Relaxed structures: Ni2MnIn

In Ni2MnIn, every In atom was replaced by Ga, Sb or Hg. Each began in the structure of Ni2MnIn, and the atoms and the lattice relaxed within its symmetry.

Ni2MnIn (Fm-3m), spin-polarized, relaxed in r2SCAN (VASP):
{"group": "Fm-3m", "cell": {"a": 6.033}, "sites": [["In", "4a", 0, 0, 0], ["Mn", "4b", 0, 0, 0.5], ["Ni", "8c", 0.25, 0.25, 0.25]]}

Ni2MnGa (Fm-3m), spin-polarized, unstable to distortion according to a learned potential, relaxed in PBEsol (VASP):
{"group": "Fm-3m", "cell": {"a": 5.713}, "sites": [["Ga", "4a", 0, 0, 0], ["Mn", "4b", 0, 0, 0.5], ["Ni", "8c", 0.25, 0.25, 0.25]]}

Ni2MnHg (Fm-3m), spin-polarized, unstable to distortion according to a learned potential, relaxed in PBE (our DFT code):
{"group": "Fm-3m", "cell": {"a": 6.069}, "sites": [["Hg", "4a", 0, 0, 0], ["Mn", "4b", 0, 0, 0.5], ["Ni", "8c", 0.25, 0.25, 0.25]]}

Ni2MnHg (Fm-3m), spin-polarized, unstable to distortion according to a learned potential, relaxed in r2SCAN (VASP):
{"group": "Fm-3m", "cell": {"a": 6.049}, "sites": [["Hg", "4a", 0, 0, 0], ["Mn", "4b", 0, 0, 0.5], ["Ni", "8c", 0.25, 0.25, 0.25]]}

Ni2MnHg (Fm-3m), held on the lattice of Ni2MnIn, spin-polarized, relaxed in PBEsol (VASP):
{"group": "Fm-3m", "cell": {"a": 5.959}, "sites": [["Hg", "4a", 0, 0, 0], ["Mn", "4b", 0, 0, 0.5], ["Ni", "8c", 0.25, 0.25, 0.25]]}

Ni2MnHg (Fm-3m), held on the lattice of Ni2MnIn, spin-polarized, relaxed in PBE (our DFT code):
{"group": "Fm-3m", "cell": {"a": 6.06}, "sites": [["Hg", "4a", 0, 0, 0], ["Mn", "4b", 0, 0, 0.5], ["Ni", "8c", 0.25, 0.25, 0.25]]}
